Relaxed structures from a DFT study of O on Sb's site in GaSb (F-43m)

They can include metastable forms and reference structures, such as a clean host or a free molecule. Learned potentials proposed many of the starting structures, and made any amorphous part.

A periodic cell (Ga27OSb26, charge +1), relaxed in r2SCAN+rVV10:
54
Lattice="9.157 0 -9.157 0 9.157 -9.157 9.157 9.157 0" pbc="T T T"
Ga 9.335 9.315 -17.893
Sb 13.844 13.826 -16.74
Sb 16.807 16.805 -16.673
O 10.354 10.327 -16.458
Ga 11.794 9.317 -15.443
Ga 9.333 11.774 -15.447
Ga 12.165 15.229 -15.245
Ga 15.167 18.264 -15.203
Sb 10.576 7.643 -13.76
Sb 7.638 10.599 -13.754
Sb 13.602 10.659 -13.821
Sb 10.633 13.608 -13.827
Sb 16.741 13.68 -13.689
Sb 13.661 16.738 -13.675
Ga 15.265 9.181 -12.207
Ga 12.186 12.207 -12.22
Ga 15.228 15.233 -12.178
Ga 9.091 9.103 -12.132
Sb 10.649 4.663 -10.796
Sb 4.67 10.678 -10.778
Sb 13.732 7.67 -10.679
Sb 10.666 10.664 -10.695
Sb 13.713 13.697 -10.669
Sb 7.683 13.752 -10.683
Sb 7.573 7.577 -10.612
Sb 16.878 10.664 -10.542
Sb 10.679 16.868 -10.529
Ga 9.16 12.182 -9.154
Ga 6.103 3.049 -9.141
Ga 9.149 6.069 -9.122
Ga 6.068 9.156 -9.115
Ga 12.184 9.166 -9.143
Ga 12.206 15.227 -9.149
Sb 7.723 4.444 -7.599
Sb 10.679 7.612 -7.629
Sb 4.432 7.716 -7.627
Sb 7.63 10.668 -7.624
Sb 13.733 10.665 -7.623
Sb 10.672 13.709 -7.623
Ga 6.123 6.13 -6.142
Ga 9.156 9.139 -6.106
Ga 6.089 12.152 -6.091
Ga 12.202 12.185 -6.108
Ga 9.118 15.164 -6.067
Sb 4.584 4.598 -4.639
Sb 7.628 7.637 -4.576
Sb 10.674 10.667 -4.58
Ga 6.189 3.136 -3.14
Ga 9.184 6.13 -3.062
Ga 3.103 6.196 -3.141
Ga 12.159 9.155 -3.012
Ga 9.144 12.153 -3.037
Ga 3.408 3.437 -0.349
Ga 6.189 6.196 -0.043

A periodic cell (Ga27OSb26, charge -3), relaxed in r2SCAN+rVV10:
54
Lattice="9.157 0 -9.157 0 9.157 -9.157 9.157 9.157 0" pbc="T T T"
Ga 12.011 12.316 -18.001
Ga 9.557 9.217 -17.921
Sb 16.851 16.743 -16.781
Sb 13.8 13.757 -16.714
O 10.941 11.68 -16.53
Ga 11.371 9.697 -16.095
Ga 9.472 12.317 -15.458
Ga 9.147 6.06 -15.155
Ga 6.198 9.134 -15.249
Ga 15.179 12.063 -15.188
Ga 12.281 15.294 -15.192
Sb 13.468 10.395 -14.009
Sb 10.744 7.743 -13.863
Sb 7.777 10.752 -13.842
Sb 16.78 13.596 -13.692
Sb 10.761 13.758 -13.67
Sb 13.81 16.822 -13.664
Ga 12.138 6.131 -12.251
Ga 9.172 9.117 -12.261
Ga 15.21 9.269 -12.264
Ga 12.291 12.064 -12.294
Ga 6.096 12.153 -12.217
Ga 15.286 15.169 -12.184
Ga 9.168 15.273 -12.19
Ga 3.07 9.13 -12.114
Ga 18.292 12.09 -12.1
Sb 7.606 7.647 -10.705
Sb 13.746 7.612 -10.721
Sb 10.684 10.662 -10.689
Sb 13.781 13.596 -10.687
Sb 7.625 13.715 -10.691
Sb 10.657 4.557 -10.65
Sb 10.697 16.737 -10.619
Sb 16.937 10.431 -10.534
Sb 4.473 10.751 -10.535
Ga 3.166 6.062 -9.158
Ga 9.137 6.129 -9.175
Ga 12.232 9.129 -9.163
Ga 15.374 12.09 -9.178
Ga 6.124 15.274 -9.152
Ga 6.055 9.121 -9.136
Ga 9.18 12.211 -9.138
Sb 7.664 4.558 -7.652
Sb 10.707 7.608 -7.61
Sb 4.453 7.754 -7.56
Sb 13.768 10.648 -7.61
Sb 7.635 10.662 -7.63
Sb 10.706 13.744 -7.608
Ga 6.062 6.133 -6.167
Ga 3.066 3.031 -6.089
Ga 9.158 9.128 -6.081
Sb 4.585 4.587 -4.567
Sb 7.6 7.612 -4.566
Sb 10.707 10.646 -4.541

A periodic cell (Ga27OSb26, atomic moments summing to 0.5 μB), relaxed in r2SCAN+rVV10:
54
Lattice="9.157 0 -9.157 0 9.157 -9.157 9.157 9.157 0" pbc="T T T"
Ga 9.372 9.323 -17.923
Sb 13.786 13.784 -16.778
Sb 16.82 16.818 -16.703
O 10.396 10.331 -16.512
Ga 11.813 9.324 -15.497
Ga 9.386 11.787 -15.513
Ga 15.23 12.174 -15.254
Ga 12.182 15.229 -15.247
Ga 18.274 15.188 -15.219
Ga 15.208 18.282 -15.202
Sb 10.606 7.66 -13.775
Sb 7.663 10.654 -13.774
Sb 13.607 10.652 -13.832
Sb 10.624 13.628 -13.834
Sb 16.749 13.677 -13.695
Sb 13.683 16.751 -13.692
Ga 9.157 3.022 -12.173
Ga 9.098 9.12 -12.17
Ga 3.034 9.157 -12.172
Ga 15.262 9.191 -12.205
Ga 12.184 12.209 -12.239
Ga 15.235 15.23 -12.185
Sb 10.685 4.627 -10.73
Sb 13.734 7.661 -10.681
Sb 4.616 10.705 -10.719
Sb 10.664 10.67 -10.698
Sb 13.72 13.689 -10.678
Sb 7.66 13.752 -10.678
Sb 7.589 7.592 -10.64
Sb 16.879 10.662 -10.554
Sb 10.685 16.863 -10.559
Ga 9.158 12.189 -9.152
Ga 12.217 15.232 -9.159
Ga 6.12 3.055 -9.136
Ga 9.149 6.077 -9.136
Ga 6.075 9.154 -9.141
Ga 12.193 9.168 -9.148
Sb 7.725 4.473 -7.591
Sb 10.682 7.619 -7.63
Sb 4.462 7.707 -7.632
Sb 7.62 10.675 -7.625
Sb 13.736 10.671 -7.618
Sb 10.672 13.724 -7.621
Ga 6.111 6.126 -6.129
Ga 9.159 9.148 -6.106
Ga 12.202 12.192 -6.101
Sb 4.576 4.599 -4.614
Sb 7.626 7.643 -4.574
Sb 10.677 10.674 -4.568
Ga 6.16 3.113 -3.11
Ga 9.177 6.127 -3.051
Ga 3.079 6.179 -3.117
Ga 3.163 3.187 -0.103
Ga 6.168 6.178 -0.021

A periodic cell (Ga27OSb26, atomic moments summing to 0.5 μB), relaxed in r2SCAN+rVV10:
54
Lattice="9.157 0 -9.157 0 9.157 -9.157 9.157 9.157 0" pbc="T T T"
Ga 11.998 11.96 -17.954
Sb 13.691 13.713 -16.805
Sb 16.73 16.734 -16.805
O 11.009 10.988 -16.481
Ga 12.004 9.56 -15.491
Ga 9.54 11.962 -15.491
Ga 15.301 12.275 -15.28
Sb 10.7 7.773 -13.853
Sb 7.73 10.726 -13.851
Sb 13.693 10.783 -13.807
Sb 10.684 13.722 -13.814
Sb 16.827 13.786 -13.74
Sb 13.764 16.841 -13.743
Ga 6.125 6.147 -12.222
Ga 9.132 9.165 -12.25
Ga 12.218 12.286 -12.209
Sb 16.705 10.749 -10.803
Sb 10.694 16.735 -10.782
Sb 7.657 7.639 -10.681
Sb 13.69 7.644 -10.747
Sb 10.681 10.704 -10.736
Sb 7.597 13.709 -10.744
Sb 13.76 13.79 -10.678
Sb 10.76 4.491 -10.598
Sb 4.489 10.728 -10.609
Ga 9.164 6.058 -9.189
Ga 6.089 9.17 -9.206
Ga 12.182 9.169 -9.194
Ga 9.15 12.215 -9.202
Ga 6.119 3.098 -9.147
Ga 3.059 6.141 -9.147
Sb 10.684 7.618 -7.665
Sb 7.616 10.704 -7.667
Sb 13.731 10.687 -7.681
Sb 10.676 13.738 -7.671
Sb 7.749 4.487 -7.597
Sb 4.485 7.776 -7.644
Ga 6.072 6.11 -6.196
Ga 9.157 9.169 -6.164
Ga 6.119 0.048 -6.13
Ga 0.046 6.136 -6.126
Ga 12.241 6.144 -6.103
Ga 12.203 12.205 -6.147
Sb 7.595 7.646 -4.664
Sb 4.56 4.593 -4.632
Sb 10.67 10.688 -4.618
Ga 9.083 6.072 -3.155
Ga 6.022 9.152 -3.168
Ga 3.064 0.047 -3.073
Ga 6.067 3.029 -3.119
Ga 0.051 3.099 -3.068
Ga 3.006 6.111 -3.115
Ga 8.879 8.936 -0.314
Ga 6.034 6.068 -0.094

A periodic cell (Ga27OSb26, charge -1), relaxed in r2SCAN+rVV10:
54
Lattice="9.157 0 -9.157 0 9.157 -9.157 9.157 9.157 0" pbc="T T T"
Ga 15.297 15.286 -18.284
Ga 11.904 11.845 -18.069
Ga 9.42 9.454 -18.048
O 10.534 10.762 -16.939
Sb 13.647 13.633 -16.88
Sb 16.883 16.883 -16.766
Ga 9.398 11.845 -15.572
Ga 12.045 9.336 -15.427
Ga 15.23 12.234 -15.279
Ga 12.205 15.17 -15.271
Ga 9.165 6.113 -15.243
Ga 6.112 9.144 -15.22
Sb 10.704 7.677 -13.762
Sb 7.694 10.705 -13.783
Sb 13.717 10.67 -13.761
Sb 10.59 13.637 -13.833
Sb 13.711 16.741 -13.756
Sb 16.788 13.723 -13.738
Ga 12.194 12.237 -12.252
Ga 9.181 3.093 -12.175
Ga 3.096 9.146 -12.195
Ga 9.14 9.145 -12.208
Ga 15.306 9.195 -12.167
Ga 6.123 12.221 -12.197
Ga 9.191 15.288 -12.181
Ga 15.262 15.256 -12.211
Sb 7.65 7.594 -10.668
Sb 13.761 7.645 -10.666
Sb 10.696 10.679 -10.696
Sb 7.654 13.746 -10.666
Sb 13.73 13.725 -10.689
Sb 10.765 4.506 -10.591
Sb 4.54 10.705 -10.621
Sb 16.873 10.704 -10.595
Sb 10.7 16.883 -10.587
Ga 3.07 6.115 -9.153
Ga 6.114 9.147 -9.177
Ga 6.129 3.089 -9.136
Ga 9.169 6.048 -9.144
Ga 12.208 9.159 -9.141
Ga 9.173 12.193 -9.148
Sb 7.719 4.501 -7.556
Sb 10.695 7.604 -7.621
Sb 4.554 7.68 -7.619
Sb 7.628 10.68 -7.621
Sb 13.758 10.679 -7.623
Sb 10.694 13.74 -7.623
Ga 6.12 6.111 -6.084
Ga 9.179 9.16 -6.104
Ga 12.211 12.192 -6.1
Sb 4.585 4.574 -4.574
Sb 7.648 7.646 -4.556
Sb 10.692 10.68 -4.547
Ga 3.076 6.109 -3.035

A periodic cell (Ga27OSb26, charge -1), relaxed in r2SCAN+rVV10:
54
Lattice="9.157 0 -9.157 0 9.157 -9.157 9.157 9.157 0" pbc="T T T"
Ga 9.283 9.307 -18.192
Ga 11.983 11.893 -17.967
Sb 13.681 13.689 -16.836
Sb 16.824 16.835 -16.773
O 10.895 10.836 -16.573
Ga 11.972 9.496 -15.502
Ga 9.502 11.895 -15.488
Ga 15.258 12.258 -15.261
Ga 12.225 15.239 -15.25
Ga 9.172 6.133 -15.24
Ga 6.124 9.178 -15.228
Sb 10.706 7.742 -13.81
Sb 7.711 10.729 -13.788
Sb 13.683 10.711 -13.794
Sb 10.637 13.693 -13.794
Sb 16.811 13.744 -13.715
Sb 13.739 16.792 -13.732
Ga 9.183 3.083 -12.162
Ga 6.114 6.115 -12.2
Ga 12.185 6.12 -12.222
Ga 3.088 9.176 -12.186
Ga 9.135 9.152 -12.218
Ga 15.232 9.175 -12.24
Ga 12.212 12.258 -12.221
Sb 7.662 7.606 -10.656
Sb 13.726 7.641 -10.692
Sb 10.691 10.689 -10.701
Sb 16.8 10.682 -10.667
Sb 7.638 13.731 -10.68
Sb 13.754 13.742 -10.662
Sb 10.694 16.83 -10.65
Sb 10.776 4.483 -10.572
Sb 4.529 10.727 -10.598
Ga 6.103 9.152 -9.179
Ga 6.145 3.081 -9.129
Ga 9.164 6.027 -9.148
Ga 3.072 6.131 -9.145
Ga 12.199 9.162 -9.148
Ga 9.17 12.201 -9.149
Sb 10.683 7.606 -7.632
Sb 4.505 7.741 -7.615
Sb 7.62 10.69 -7.624
Sb 13.748 10.685 -7.631
Sb 10.686 13.752 -7.628
Sb 7.74 4.479 -7.539
Ga 6.088 6.119 -6.128
Ga 9.17 9.162 -6.113
Ga 12.202 12.201 -6.106
Sb 4.568 4.591 -4.586
Sb 7.621 7.641 -4.59
Sb 10.681 10.685 -4.558
Ga 6.098 3.062 -3.058
Ga 9.144 6.119 -3.052
Ga 6.113 6.121 -0.014

A periodic cell (Ga27OSb26, charge -2, atomic moments summing to 0.6 μB), relaxed in r2SCAN+rVV10:
54
Lattice="9.157 0 -9.157 0 9.157 -9.157 9.157 9.157 0" pbc="T T T"
Ga 15.31 15.301 -18.245
Ga 9.961 9.483 -17.487
O 10.425 11.554 -17.022
Sb 13.69 13.723 -16.772
Sb 16.915 16.87 -16.773
Ga 6.164 9.142 -15.247
Ga 15.144 12.102 -15.248
Ga 18.242 15.189 -15.22
Ga 12.233 15.29 -15.227
Sb 13.567 10.474 -13.887
Sb 7.756 10.751 -13.862
Sb 10.682 13.733 -13.763
Sb 10.677 7.549 -13.746
Sb 16.723 13.616 -13.737
Sb 13.752 16.83 -13.71
Ga 9.155 9.134 -12.281
Ga 12.207 12.111 -12.314
Ga 15.286 9.258 -12.163
Ga 6.136 12.153 -12.159
Ga 15.236 15.197 -12.232
Ga 3.064 9.137 -12.132
Ga 18.228 12.109 -12.137
Ga 9.21 15.306 -12.13
Sb 10.592 4.616 -10.72
Sb 13.765 7.638 -10.664
Sb 7.558 7.68 -10.75
Sb 10.662 10.659 -10.706
Sb 13.724 13.62 -10.743
Sb 7.642 13.743 -10.652
Sb 16.99 10.485 -10.462
Sb 4.438 10.753 -10.536
Sb 10.69 16.874 -10.535
Ga 9.087 6.175 -9.203
Ga 15.312 12.112 -9.233
Ga 12.241 15.186 -9.218
Ga 6.025 9.128 -9.148
Ga 12.208 9.152 -9.15
Ga 9.15 12.175 -9.134
Ga 11.841 3.134 -8.928
Sb 7.577 4.607 -7.702
Sb 4.556 7.552 -7.622
Sb 10.664 7.628 -7.63
Sb 7.594 10.644 -7.626
Sb 13.754 10.673 -7.617
Sb 10.681 13.718 -7.619
Ga 2.653 9.111 -6.488
Ga 9.367 3.131 -6.443
Ga 6.113 6.086 -6.061
Ga 9.143 9.138 -6.071
Ga 12.206 12.187 -6.082
Sb 4.6 4.535 -4.536
Sb 7.62 7.628 -4.52
Sb 10.681 10.664 -4.534
Ga 3.08 6.094 -3.023

A periodic cell (Ga27OSb26, charge -2, atomic moments summing to 0.5 μB), relaxed in r2SCAN+rVV10:
54
Lattice="9.157 0 -9.157 0 9.157 -9.157 9.157 9.157 0" pbc="T T T"
Ga 15.181 15.203 -18.203
Ga 10.303 10.244 -18.124
Sb 13.546 13.55 -16.869
Sb 16.812 16.847 -16.943
O 10.317 10.393 -16.131
Ga 11.825 9.39 -15.349
Ga 9.304 11.857 -15.286
Ga 15.147 12.158 -15.273
Ga 12.13 15.133 -15.282
Ga 18.153 15.265 -15.32
Ga 15.235 18.166 -15.319
Sb 10.573 7.626 -13.791
Sb 7.586 10.573 -13.754
Sb 16.715 13.672 -13.763
Sb 13.685 16.673 -13.784
Sb 13.65 10.612 -13.737
Sb 10.601 13.67 -13.704
Ga 12.222 6.202 -12.292
Ga 9.095 9.09 -12.161
Ga 12.208 12.202 -12.19
Ga 18.251 12.195 -12.194
Ga 15.225 15.202 -12.208
Ga 12.247 18.269 -12.246
Ga 15.331 9.227 -12.088
Ga 9.189 15.384 -12.082
Sb 10.699 4.624 -10.795
Sb 4.666 10.7 -10.819
Sb 13.746 7.619 -10.664
Sb 10.653 10.652 -10.682
Sb 7.611 13.778 -10.65
Sb 7.579 7.556 -10.63
Sb 13.747 13.689 -10.623
Sb 17.024 10.626 -10.451
Sb 10.751 16.992 -10.495
Ga 9.176 6.031 -9.157
Ga 6.053 9.16 -9.163
Ga 9.144 12.206 -9.16
Ga 6.186 3.025 -9.121
Ga 3.085 6.125 -9.132
Ga 12.206 9.147 -9.146
Sb 10.663 7.609 -7.627
Sb 4.467 7.766 -7.567
Sb 7.602 10.679 -7.633
Sb 13.738 10.676 -7.61
Sb 10.65 13.764 -7.629
Sb 7.768 4.465 -7.548
Ga 6.144 6.163 -6.143
Ga 9.154 9.166 -6.094
Ga 12.193 12.227 -6.117
Sb 4.591 4.631 -4.632
Sb 10.687 10.697 -4.567
Sb 7.632 7.67 -4.532
Ga 6.181 3.122 -3.14
Ga 2.905 2.852 -0.194

A periodic cell (Ga27OSb26, charge -1), relaxed in r2SCAN+rVV10:
54
Lattice="9.157 0 -9.157 0 9.157 -9.157 9.157 9.157 0" pbc="T T T"
Ga 15.163 15.171 -18.22
Ga 10.329 10.27 -18.138
Sb 16.791 16.826 -16.974
Sb 13.52 13.53 -16.877
O 10.444 10.433 -16.14
Ga 18.134 15.255 -15.351
Ga 11.854 9.347 -15.254
Ga 15.143 12.163 -15.281
Ga 12.126 15.131 -15.287
Ga 15.234 18.148 -15.34
Ga 9.356 11.839 -15.24
Sb 10.532 7.603 -13.784
Sb 7.598 10.542 -13.773
Sb 16.693 13.691 -13.777
Sb 13.691 16.662 -13.799
Sb 13.674 10.651 -13.682
Sb 10.628 13.675 -13.674
Ga 12.255 18.262 -12.278
Ga 18.233 12.212 -12.224
Ga 15.218 15.209 -12.202
Ga 9.089 9.086 -12.141
Ga 15.348 9.189 -12.062
Ga 12.206 12.211 -12.138
Ga 9.184 15.382 -12.063
Sb 4.668 10.702 -10.854
Sb 10.677 4.663 -10.844
Sb 10.645 10.646 -10.668
Sb 7.615 13.757 -10.652
Sb 7.562 7.561 -10.622
Sb 13.731 7.617 -10.649
Sb 13.754 13.703 -10.601
Sb 17.001 10.682 -10.453
Sb 10.777 16.996 -10.509
Ga 9.166 6.04 -9.158
Ga 6.044 9.179 -9.17
Ga 6.155 3.033 -9.086
Ga 3.069 6.12 -9.123
Ga 12.191 9.143 -9.134
Ga 9.136 12.193 -9.149
Sb 10.654 7.603 -7.622
Sb 4.458 7.77 -7.584
Sb 7.591 10.672 -7.626
Sb 13.723 10.664 -7.6
Sb 10.644 13.752 -7.63
Sb 7.769 4.46 -7.544
Ga 6.148 6.163 -6.117
Ga 9.156 9.169 -6.096
Ga 12.181 12.218 -6.116
Sb 4.591 4.615 -4.643
Sb 10.677 10.697 -4.565
Sb 7.65 7.667 -4.526
Ga 6.209 3.121 -3.17
Ga 3.087 6.216 -3.162
Ga 2.904 2.909 -0.293

A periodic cell (Ga64OSb63, charge +1), relaxed in r2SCAN+rVV10:
128
Lattice="-12.2093 0 12.2093 0 12.2093 12.2093 -12.2093 12.2093 0" pbc="T T T"
Ga -6.109 6.108 0.01
Ga -12.022 12.399 0.42
Ga -9.574 12.396 2.868
Ga -12.023 14.851 2.867
Ga -9.164 6.112 3.05
Sb -4.561 4.592 4.547
Sb -7.636 7.666 4.548
Sb -10.757 10.71 4.557
Sb -13.721 13.685 4.56
Ga -6.136 0.008 6.126
Ga -9.152 3.069 6.094
Ga -3.012 3.086 6.059
Ga -6.073 6.153 6.057
Ga -9.144 9.214 6.057
Ga -12.253 12.179 6.153
Sb -7.606 4.621 7.578
Sb -10.691 7.681 7.585
Sb -4.561 7.66 7.612
Sb -7.633 10.718 7.611
Sb -16.752 13.746 7.591
Sb -10.692 13.74 7.616
Sb -13.71 16.803 7.609
Sb -13.772 10.662 7.67
Ga -6.038 3.126 9.09
Ga -9.103 6.186 9.087
Ga -3.008 6.154 9.125
Ga -6.072 9.207 9.125
Ga -12.209 15.263 9.148
Ga -9.185 0.015 9.172
Ga -12.214 9.146 9.176
Ga -15.286 12.215 9.179
Ga -9.168 12.22 9.151
Ga -6.111 15.257 9.157
Ga -9.171 18.316 9.156
Sb -10.701 4.662 10.603
Sb -19.77 13.743 10.615
Sb -13.746 7.62 10.697
Sb -7.608 7.692 10.66
Sb -16.817 10.688 10.701
Sb -10.69 10.694 10.679
Sb -4.558 10.719 10.684
Sb -13.739 13.746 10.678
Sb -7.637 13.737 10.685
Sb -16.738 16.832 10.658
Sb -10.691 16.791 10.684
Sb -13.708 19.879 10.686
Ga -8.847 3.386 11.902
Ga -15.258 3.067 12.207
Ga -12.213 6.103 12.23
Ga -6.037 6.186 12.157
Ga -15.271 9.162 12.212
Ga -9.155 9.178 12.205
Ga -3.009 9.213 12.199
Ga -18.328 12.221 12.236
Ga -12.213 12.219 12.207
Ga -6.102 12.22 12.212
Ga -15.254 15.277 12.202
Ga -9.161 15.267 12.208
Ga -12.21 18.322 12.21
Ga -9.156 21.364 12.207
Sb -13.613 4.445 13.741
Sb -16.793 7.642 13.738
Sb -10.678 7.643 13.726
Sb -13.737 10.693 13.726
Sb -7.629 10.695 13.737
Sb -19.996 10.814 13.729
Sb -16.78 13.749 13.729
Sb -10.686 13.744 13.733
Sb -4.571 13.742 13.738
Sb -13.735 16.798 13.736
Sb -7.639 16.794 13.738
Sb -16.747 19.889 13.748
Sb -10.691 19.851 13.74
Sb -19.761 16.872 13.757
Sb -13.717 22.922 13.806
O -23.227 13.398 14.075
Ga -15.191 6.065 15.241
Ga -18.367 9.238 15.236
Ga -9.185 6.105 15.265
Ga -6.13 9.15 15.267
Ga -12.205 9.172 15.251
Ga -15.254 12.218 15.257
Ga -9.16 12.217 15.26
Ga -18.321 15.236 15.263
Ga -12.21 15.266 15.26
Ga -6.104 15.265 15.255
Ga -15.279 18.295 15.265
Ga -12.246 21.317 15.294
Ga -15.319 24.394 15.3
Sb -19.99 13.742 16.666
Sb -22.902 16.656 16.666
Sb -13.722 7.642 16.77
Sb -16.793 10.705 16.772
Sb -10.68 10.692 16.787
Sb -13.734 13.747 16.787
Sb -7.632 13.746 16.785
Sb -16.81 16.779 16.794
Sb -10.69 16.8 16.787
Sb -19.86 19.83 16.796
Sb -13.767 19.809 16.817
Sb -16.834 22.877 16.82
Ga -12.193 6.068 18.242
Ga -18.366 12.234 18.243
Ga -15.249 9.179 18.302
Ga -9.165 9.163 18.322
Ga -12.206 12.218 18.309
Ga -21.37 15.275 18.306
Ga -15.265 15.262 18.317
Ga -18.328 18.308 18.323
Ga -12.215 18.297 18.332
Ga -15.287 21.354 18.33
Sb -13.721 10.705 19.847
Sb -16.791 13.74 19.839
Sb -10.676 13.751 19.831
Sb -19.852 16.787 19.847
Sb -22.9 19.852 19.845
Sb -13.744 16.779 19.864
Sb -16.806 19.834 19.858
Sb -19.863 22.899 19.87
Ga -12.184 9.241 21.421
Ga -15.192 12.236 21.417
Ga -12.211 15.237 21.373
Ga -15.277 18.306 21.382
Ga -18.331 21.363 21.381
Sb -16.804 16.786 22.902
Sb -19.852 19.834 22.9
Sb -13.616 13.743 23.04
Sb -22.886 23.025 23.048

A periodic cell (Ga64OSb63, charge -3), relaxed in r2SCAN+rVV10:
128
Lattice="-12.2093 0 12.2093 0 12.2093 12.2093 -12.2093 12.2093 0" pbc="T T T"
Ga -9.161 6.118 3.049
Ga -15.172 12.191 3.03
Ga -12.21 9.174 3.122
Sb -10.59 10.827 4.397
Sb -13.554 13.782 4.416
Sb -4.567 4.576 4.574
Sb -7.643 7.664 4.567
Ga -9.243 9.222 6.024
Ga -12.169 12.162 6.016
Ga -15.182 15.226 6.013
Ga -6.122 6.116 6.088
Ga -18.289 12.207 6.128
Ga -12.21 6.081 6.152
Sb -7.636 4.577 7.643
Sb -10.676 7.641 7.64
Sb -4.589 7.642 7.621
Sb -13.73 10.705 7.598
Sb -7.649 10.697 7.567
Sb -10.687 13.73 7.587
Sb -16.784 13.779 7.635
Sb -13.735 16.782 7.611
Ga -3.068 6.093 9.141
Ga -12.217 9.174 9.137
Ga -6.134 9.187 9.13
Ga -15.279 12.201 9.139
Ga -9.155 12.21 9.123
Ga -12.198 15.247 9.135
Ga -9.135 18.273 9.138
Ga -9.18 6.084 9.177
Ga -21.386 12.188 9.248
Ga -18.406 15.226 9.238
Ga -12.192 21.359 9.171
Sb -10.723 4.56 10.715
Sb -7.636 7.632 10.677
Sb -13.756 7.669 10.664
Sb -16.821 10.706 10.69
Sb -10.68 10.693 10.676
Sb -4.564 10.669 10.674
Sb -13.746 13.736 10.671
Sb -7.62 13.727 10.675
Sb -16.807 16.782 10.683
Sb -10.685 16.779 10.682
Sb -13.741 19.821 10.676
Sb -20.001 13.78 10.866
Ga -18.265 6.08 12.21
Ga -12.239 6.14 12.18
Ga -6.104 6.114 12.215
Ga -21.293 9.175 12.213
Ga -15.282 9.174 12.203
Ga -9.162 9.155 12.211
Ga -12.212 12.213 12.206
Ga -6.083 12.202 12.207
Ga -15.28 15.249 12.219
Ga -9.141 15.256 12.206
Ga -12.192 18.325 12.226
Ga -15.248 21.36 12.223
Ga -18.401 12.163 12.253
Ga -9.369 3.174 12.519
Ga -24.037 12.286 12.586
Sb -13.703 4.559 13.697
Sb -16.779 7.642 13.744
Sb -10.678 7.624 13.74
Sb -13.741 10.693 13.739
Sb -7.621 10.681 13.738
Sb -16.826 13.731 13.731
Sb -10.676 13.738 13.741
Sb -4.544 13.719 13.741
Sb -13.735 16.779 13.734
Sb -7.618 16.788 13.741
Sb -16.781 19.835 13.748
Sb -10.677 19.871 13.741
Sb -13.686 22.865 13.701
Sb -20.022 10.832 13.834
Sb -19.795 16.83 13.802
O -22.644 14.754 13.983
Ga -22.218 12.77 14.415
Ga -11.898 3.175 15.051
Ga -15.242 6.084 15.242
Ga -18.394 9.223 15.18
Ga -12.207 9.155 15.258
Ga -15.292 12.21 15.264
Ga -9.148 12.205 15.271
Ga -18.404 15.158 15.337
Ga -6.088 15.247 15.254
Ga -12.212 15.256 15.278
Ga -15.283 18.273 15.282
Ga -21.32 18.363 15.306
Ga -18.275 21.391 15.278
Sb -20.118 13.522 16.509
Sb -13.741 7.632 16.785
Sb -16.847 10.697 16.772
Sb -10.68 10.681 16.799
Sb -13.742 13.727 16.8
Sb -7.618 13.73 16.802
Sb -16.813 16.727 16.79
Sb -22.825 16.833 16.833
Sb -10.678 16.787 16.802
Sb -13.735 19.794 16.806
Sb -19.8 19.89 16.827
Sb -16.738 22.921 16.797
Ga -18.43 12.317 18.196
Ga -21.29 15.16 18.222
Ga -12.202 6.114 18.315
Ga -15.287 9.187 18.288
Ga -12.211 12.202 18.338
Ga -15.275 15.24 18.35
Ga -9.166 15.246 18.333
Ga -18.308 18.279 18.32
Ga -15.252 21.34 18.32
Ga -21.349 21.39 18.353
Sb -16.797 13.67 19.831
Sb -19.837 16.727 19.815
Sb -22.878 19.834 19.847
Sb -16.783 19.818 19.846
Sb -13.743 10.669 19.857
Sb -10.677 13.718 19.878
Sb -13.721 16.739 19.88
Sb -19.829 22.92 19.889
Ga -15.207 12.246 21.422
Ga -18.278 15.24 21.353
Ga -12.248 15.179 21.443
Ga -15.253 18.287 21.375
Ga -18.308 21.34 21.378
Sb -16.747 16.737 22.907
Sb -19.821 19.795 22.896
Sb -22.923 22.861 22.942
Sb -13.571 13.563 23.058
Ga -15.185 15.178 24.381
